Relaxed structures: MgMoN2

Biaxial strain was applied to MgMoN2 in the (0001) plane. Positive strain is tensile. The atoms and the rest of the lattice relaxed, so that the only stress is the imposed one.

MgMoN2 (P63/mmc), relaxed in optB88-vdW (SIESTA):
{"group": "P6_3/mmc", "cell": {"a": 2.937, "c": 10.65}, "sites": [["Mg", "2a", 0, 0, 0], ["Mo", "2c", "1/3", "2/3", 0.25], ["N", "4f", "1/3", "2/3", 0.6276]]}

MgMoN2 (P63/mmc), +1% biaxial strain in the (0001) plane, relaxed in LDA (VASP):
{"group": "P6_3/mmc", "cell": {"a": 2.908, "c": 10.386}, "sites": [["Mg", "2a", 0, 0, 0], ["Mo", "2c", "1/3", "2/3", 0.25], ["N", "4f", "1/3", "2/3", 0.6278]]}

MgMoN2 (P63/mmc), +1% biaxial strain in the (0001) plane, relaxed in r2SCAN (VASP):
{"group": "P6_3/mmc", "cell": {"a": 2.94, "c": 10.487}, "sites": [["Mg", "2a", 0, 0, 0], ["Mo", "2c", "1/3", "2/3", 0.25], ["N", "4f", "1/3", "2/3", 0.6272]]}

MgMoN2 (P63/mmc), +1% biaxial strain in the (0001) plane, relaxed in optB88-vdW (SIESTA):
{"group": "P6_3/mmc", "cell": {"a": 2.966, "c": 10.616}, "sites": [["Mg", "2a", 0, 0, 0], ["Mo", "2c", "1/3", "2/3", 0.25], ["N", "4f", "1/3", "2/3", 0.6277]]}

MgMoN2 (P63/mmc), +2% biaxial strain in the (0001) plane, relaxed in LDA (VASP):
{"group": "P6_3/mmc", "cell": {"a": 2.937, "c": 10.351}, "sites": [["Mg", "2a", 0, 0, 0], ["Mo", "2c", "1/3", "2/3", 0.25], ["N", "4f", "1/3", "2/3", 0.6278]]}

MgMoN2 (P63/mmc), +2% biaxial strain in the (0001) plane, relaxed in r2SCAN (VASP):
{"group": "P6_3/mmc", "cell": {"a": 2.969, "c": 10.455}, "sites": [["Mg", "2a", 0, 0, 0], ["Mo", "2c", "1/3", "2/3", 0.25], ["N", "4f", "1/3", "2/3", 0.6273]]}

MgMoN2 (P63/mmc), +2% biaxial strain in the (0001) plane, relaxed in optB88-vdW (SIESTA):
{"group": "P6_3/mmc", "cell": {"a": 2.995, "c": 10.583}, "sites": [["Mg", "2a", 0, 0, 0], ["Mo", "2c", "1/3", "2/3", 0.25], ["N", "4f", "1/3", "2/3", 0.6277]]}

MgMoN2 (P63/mmc), +3% biaxial strain in the (0001) plane, relaxed in LDA (VASP):
{"group": "P6_3/mmc", "cell": {"a": 2.966, "c": 10.317}, "sites": [["Mg", "2a", 0, 0, 0], ["Mo", "2c", "1/3", "2/3", 0.25], ["N", "4f", "1/3", "2/3", 0.6279]]}

MgMoN2 (P63/mmc), +3% biaxial strain in the (0001) plane, relaxed in r2SCAN (VASP):
{"group": "P6_3/mmc", "cell": {"a": 2.998, "c": 10.425}, "sites": [["Mg", "2a", 0, 0, 0], ["Mo", "2c", "1/3", "2/3", 0.25], ["N", "4f", "1/3", "2/3", 0.6273]]}

MgMoN2 (P63/mmc), +3% biaxial strain in the (0001) plane, relaxed in optB88-vdW (SIESTA):
{"group": "P6_3/mmc", "cell": {"a": 3.025, "c": 10.555}, "sites": [["Mg", "2a", 0, 0, 0], ["Mo", "2c", "1/3", "2/3", 0.25], ["N", "4f", "1/3", "2/3", 0.6278]]}

MgMoN2 (P63/mmc), +3% biaxial strain in the (0001) plane, other dimensions held, relaxed in LDA (VASP):
{"group": "P6_3/mmc", "cell": {"a": 2.966, "c": 10.423}, "sites": [["Mg", "2a", 0, 0, 0], ["Mo", "2c", "1/3", "2/3", 0.25], ["N", "4f", "1/3", "2/3", 0.6285]]}

MgMoN2 (P63/mmc), +3% biaxial strain in the (0001) plane, other dimensions held, relaxed in r2SCAN (VASP):
{"group": "P6_3/mmc", "cell": {"a": 2.998, "c": 10.52}, "sites": [["Mg", "2a", 0, 0, 0], ["Mo", "2c", "1/3", "2/3", 0.25], ["N", "4f", "1/3", "2/3", 0.6279]]}

MgMoN2 (P63/mmc), +3% biaxial strain in the (0001) plane, other dimensions held, relaxed in optB88-vdW (SIESTA):
{"group": "P6_3/mmc", "cell": {"a": 3.025, "c": 10.651}, "sites": [["Mg", "2a", 0, 0, 0], ["Mo", "2c", "1/3", "2/3", 0.25], ["N", "4f", "1/3", "2/3", 0.6284]]}
